Relaxed structures: HfTaNi4Si4

Hydrostatic pressure was applied to HfTaNi4Si4. The atoms and the lattice relaxed at each pressure.

HfTaNi4Si4 (Cmmm), relaxed in optB88-vdW (VASP):
{"group": "Cmmm", "cell": {"a": 5.208, "b": 9.824, "c": 5.207}, "sites": [["Hf", "2c", 0, 0.5, 0.5], ["Ni", "8m", 0.25, 0.25, 0.2486], ["Si", "4i", 0, 0.3833, 0], ["Si", "4j", 0, 0.1174, 0.5], ["Ta", "2a", 0, 0, 0]]}

HfTaNi4Si4 (Cmmm), relaxed in optPBE-vdW (VASP):
{"group": "Cmmm", "cell": {"a": 5.218, "b": 9.867, "c": 5.217}, "sites": [["Hf", "2c", 0, 0.5, 0.5], ["Ni", "8m", 0.25, 0.25, 0.2486], ["Si", "4i", 0, 0.3837, 0], ["Si", "4j", 0, 0.1171, 0.5], ["Ta", "2a", 0, 0, 0]]}

HfTaNi4Si4 (Cmmm), relaxed in r2SCAN+rVV10 (our DFT code):
{"group": "Cmmm", "cell": {"a": 5.137, "b": 9.774, "c": 5.132}, "sites": [["Hf", "2c", 0, 0.5, 0.5], ["Ni", "8m", 0.25, 0.25, 0.2485], ["Si", "4i", 0, 0.3833, 0], ["Si", "4j", 0, 0.1174, 0.5], ["Ta", "2a", 0, 0, 0]]}

HfTaNi4Si4 (Cmmm), at 5 GPa, relaxed in r2SCAN (our DFT code):
{"group": "Cmmm", "cell": {"a": 5.102, "b": 9.741, "c": 5.099}, "sites": [["Hf", "2c", 0, 0.5, 0.5], ["Ni", "8m", 0.25, 0.25, 0.2486], ["Si", "4i", 0, 0.3837, 0], ["Si", "4j", 0, 0.117, 0.5], ["Ta", "2a", 0, 0, 0]]}

HfTaNi4Si4 (Cmmm), at 5 GPa, relaxed in PBEsol (our DFT code):
{"group": "Cmmm", "cell": {"a": 5.089, "b": 9.728, "c": 5.086}, "sites": [["Hf", "2c", 0, 0.5, 0.5], ["Ni", "8m", 0.25, 0.25, 0.2487], ["Si", "4i", 0, 0.3838, 0], ["Si", "4j", 0, 0.1168, 0.5], ["Ta", "2a", 0, 0, 0]]}

HfTaNi4Si4 (Cmmm), at 5 GPa, relaxed in r2SCAN+rVV10 (our DFT code):
{"group": "Cmmm", "cell": {"a": 5.092, "b": 9.724, "c": 5.086}, "sites": [["Hf", "2c", 0, 0.5, 0.5], ["Ni", "8m", 0.25, 0.25, 0.2486], ["Si", "4i", 0, 0.3837, 0], ["Si", "4j", 0, 0.117, 0.5], ["Ta", "2a", 0, 0, 0]]}

HfTaNi4Si4 (Cmmm), at 5 GPa, relaxed in HSE06 (our DFT code):
{"group": "Cmmm", "cell": {"a": 5.122, "b": 9.647, "c": 5.124}, "sites": [["Hf", "2c", 0, 0.5, 0.5], ["Ni", "8m", 0.25, 0.25, 0.2484], ["Si", "4i", 0, 0.3823, 0], ["Si", "4j", 0, 0.1186, 0.5], ["Ta", "2a", 0, 0, 0]]}

HfTaNi4Si4 (Cmmm), at 10 GPa, relaxed in r2SCAN (our DFT code):
{"group": "Cmmm", "cell": {"a": 5.061, "b": 9.692, "c": 5.057}, "sites": [["Hf", "2c", 0, 0.5, 0.5], ["Ni", "8m", 0.25, 0.25, 0.2487], ["Si", "4i", 0, 0.384, 0], ["Si", "4j", 0, 0.1166, 0.5], ["Ta", "2a", 0, 0, 0]]}

HfTaNi4Si4 (Cmmm), at 10 GPa, relaxed in PBEsol (our DFT code):
{"group": "Cmmm", "cell": {"a": 5.047, "b": 9.681, "c": 5.044}, "sites": [["Hf", "2c", 0, 0.5, 0.5], ["Ni", "8m", 0.25, 0.25, 0.2488], ["Si", "4i", 0, 0.3842, 0], ["Si", "4j", 0, 0.1164, 0.5], ["Ta", "2a", 0, 0, 0]]}

HfTaNi4Si4 (Cmmm), at 10 GPa, relaxed in r2SCAN+rVV10 (our DFT code):
{"group": "Cmmm", "cell": {"a": 5.05, "b": 9.678, "c": 5.044}, "sites": [["Hf", "2c", 0, 0.5, 0.5], ["Ni", "8m", 0.25, 0.25, 0.2487], ["Si", "4i", 0, 0.3841, 0], ["Si", "4j", 0, 0.1166, 0.5], ["Ta", "2a", 0, 0, 0]]}

HfTaNi4Si4 (Cmmm), at 10 GPa, relaxed in HSE06 (our DFT code):
{"group": "Cmmm", "cell": {"a": 5.079, "b": 9.607, "c": 5.079}, "sites": [["Hf", "2c", 0, 0.5, 0.5], ["Ni", "8m", 0.25, 0.25, 0.2485], ["Si", "4i", 0, 0.3827, 0], ["Si", "4j", 0, 0.1181, 0.5], ["Ta", "2a", 0, 0, 0]]}

HfTaNi4Si4 (Cmmm), at 15 GPa, relaxed in r2SCAN (our DFT code):
{"group": "Cmmm", "cell": {"a": 5.023, "b": 9.648, "c": 5.019}, "sites": [["Hf", "2c", 0, 0.5, 0.5], ["Ni", "8m", 0.25, 0.25, 0.2488], ["Si", "4i", 0, 0.3843, 0], ["Si", "4j", 0, 0.1163, 0.5], ["Ta", "2a", 0, 0, 0]]}

HfTaNi4Si4 (Cmmm), at 15 GPa, relaxed in PBEsol (our DFT code):
{"group": "Cmmm", "cell": {"a": 5.009, "b": 9.638, "c": 5.005}, "sites": [["Hf", "2c", 0, 0.5, 0.5], ["Ni", "8m", 0.25, 0.25, 0.2489], ["Si", "4i", 0, 0.3845, 0], ["Si", "4j", 0, 0.116, 0.5], ["Ta", "2a", 0, 0, 0]]}

HfTaNi4Si4 (Cmmm), at 15 GPa, relaxed in r2SCAN+rVV10 (our DFT code):
{"group": "Cmmm", "cell": {"a": 5.013, "b": 9.635, "c": 5.007}, "sites": [["Hf", "2c", 0, 0.5, 0.5], ["Ni", "8m", 0.25, 0.25, 0.2488], ["Si", "4i", 0, 0.3844, 0], ["Si", "4j", 0, 0.1162, 0.5], ["Ta", "2a", 0, 0, 0]]}

HfTaNi4Si4 (Cmmm), at 15 GPa, relaxed in HSE06 (our DFT code):
{"group": "Cmmm", "cell": {"a": 5.039, "b": 9.57, "c": 5.038}, "sites": [["Hf", "2c", 0, 0.5, 0.5], ["Ni", "8m", 0.25, 0.25, 0.2486], ["Si", "4i", 0, 0.3831, 0], ["Si", "4j", 0, 0.1176, 0.5], ["Ta", "2a", 0, 0, 0]]}

HfTaNi4Si4 (Cmmm), at 20 GPa, relaxed in r2SCAN (our DFT code):
{"group": "Cmmm", "cell": {"a": 4.989, "b": 9.606, "c": 4.985}, "sites": [["Hf", "2c", 0, 0.5, 0.5], ["Ni", "8m", 0.25, 0.25, 0.2488], ["Si", "4i", 0, 0.3846, 0], ["Si", "4j", 0, 0.116, 0.5], ["Ta", "2a", 0, 0, 0]]}

HfTaNi4Si4 (Cmmm), at 20 GPa, relaxed in PBEsol (our DFT code):
{"group": "Cmmm", "cell": {"a": 4.974, "b": 9.596, "c": 4.971}, "sites": [["Hf", "2c", 0, 0.5, 0.5], ["Ni", "8m", 0.25, 0.25, 0.2489], ["Si", "4i", 0, 0.3848, 0], ["Si", "4j", 0, 0.1157, 0.5], ["Ta", "2a", 0, 0, 0]]}

HfTaNi4Si4 (Cmmm), at 20 GPa, relaxed in optB88-vdW (VASP):
{"group": "Cmmm", "cell": {"a": 5.034, "b": 9.62, "c": 5.031}, "sites": [["Hf", "2c", 0, 0.5, 0.5], ["Ni", "8m", 0.25, 0.25, 0.2489], ["Si", "4i", 0, 0.3847, 0], ["Si", "4j", 0, 0.1158, 0.5], ["Ta", "2a", 0, 0, 0]]}

HfTaNi4Si4 (Cmmm), at 20 GPa, relaxed in optPBE-vdW (VASP):
{"group": "Cmmm", "cell": {"a": 5.042, "b": 9.655, "c": 5.039}, "sites": [["Hf", "2c", 0, 0.5, 0.5], ["Ni", "8m", 0.25, 0.25, 0.2489], ["Si", "4i", 0, 0.3849, 0], ["Si", "4j", 0, 0.1156, 0.5], ["Ta", "2a", 0, 0, 0]]}

HfTaNi4Si4 (Cmmm), at 20 GPa, relaxed in r2SCAN+rVV10 (our DFT code):
{"group": "Cmmm", "cell": {"a": 4.979, "b": 9.594, "c": 4.973}, "sites": [["Hf", "2c", 0, 0.5, 0.5], ["Ni", "8m", 0.25, 0.25, 0.2488], ["Si", "4i", 0, 0.3846, 0], ["Si", "4j", 0, 0.1159, 0.5], ["Ta", "2a", 0, 0, 0]]}

HfTaNi4Si4 (Cmmm), at 20 GPa, relaxed in HSE06 (our DFT code):
{"group": "Cmmm", "cell": {"a": 5.002, "b": 9.535, "c": 5.001}, "sites": [["Hf", "2c", 0, 0.5, 0.5], ["Ni", "8m", 0.25, 0.25, 0.2487], ["Si", "4i", 0, 0.3834, 0], ["Si", "4j", 0, 0.1172, 0.5], ["Ta", "2a", 0, 0, 0]]}
